TiCo3B (Pm-3m)

This crystal was modelled from ZrRh3B (Pm-3m) by replacing Rh by Co, then replacing Zr by Ti.

Method
Our DFT code relaxed the cell in r2SCAN, with our DFT code's soft PAW datasets, plane waves to 500 eV, Gaussian smearing of 0.1 eV. A copy was also relaxed with the hybrid HSE06 (our DFT code), PBEsol (our DFT code) and the machine-learned potential MACE-MPA-0.

Computing times, on virtual CPUs of a shared AMD EPYC server
Method | k-points | One run
r2SCAN (our DFT code) | 9×9×9 | 15 s on 1 CPU
r2SCAN (GPAW) | 9×9×9 | not given
PBEsol (our DFT code) | 9×9×9 | 12 s on 1 CPU
r2SCAN+SOC (VASP) | 9×9×9 | not given
rSCAN (GPAW) | 9×9×9 | not given
HSE06 (our DFT code) | 7×7×7 | 28 s on 2 CPUs
HISS (our DFT code) | 7×7×7 | 27 s on 2 CPUs
RPA@PBEsol (VASP) | n/a | not given
MACE-MPA-0 | n/a | under 1 s on 1 CPU
One run is the wall time to compute the 5-atom cell from scratch, at fixed geometry with those k-points, plus any analysis of its bands, orbitals and charges, which differs between methods. The RPA's time for a cell covers about twenty starts of its program, on the primitive cell and several k-meshes, which count as one run.

The properties listed below are for a state with no moment on Co. HSE06 tends to make a metal's bands too wide and its moments too large, so a GGA is often nearer to measurement. The density of states is a broadened average over interpolated bands, and can be 20% or more from the value at the Fermi level itself. A review of the runs doubts the density of states, as the average over energy may be far from the value at the Fermi level itself, and can even change the other way.

Structure
The crystal is cubic (Pm-3m). Its primitive cell in extended XYZ format, in Å:
5
Lattice="3.7468 0 0 0 3.7468 0 0 0 3.7468" pbc="T T T"
B 1.873 1.873 1.873
Ti 0 0 0
Co 0 1.873 1.873
Co 1.873 0 1.873
Co 1.873 1.873 0

Properties
Property | r2SCAN | HSE06 | PBEsol | MACE-MPA-0
Formation energy (eV/atom) | −0.192 | 0.047 | −0.366 | −0.308
Volume per atom (Å³) | 10.52 | 10.31 | 10.44 | 10.85
Bulk modulus (GPa) | n/a | 252 | 239 | 195
Density of states at E_F (states/eV per atom) | 0.32 | 0.09 | 0.29 | n/a
Shear modulus (GPa) | n/a | 125 | 118 | 97
Debye temperature from elasticity (K) | n/a | 620 | 603 | 549
Highest phonon at Γ (cm⁻¹) | 745 | 742 | 759 | 706

It has no band gap in r2SCAN, and the states at the Fermi level are mainly Co d. It has none in HSE06 or HISS either.

Stability
At 0 K, r2SCAN finds no imaginary vibration at the zone centre. The RPA's numerical error is about 5 meV per atom in a crystal with a clear gap and 15 in one without (40 in a magnetic metal), or at times three times that, so it doesn't resolve smaller differences. Its formation energies count from magnetic elements whose own energies can be 0.1 to 0.2 eV per atom off. In RPA@PBEsol (VASP), at the r2SCAN geometry and so with some strain energy, this crystal's formation energy from the elements is −0.212 eV/atom.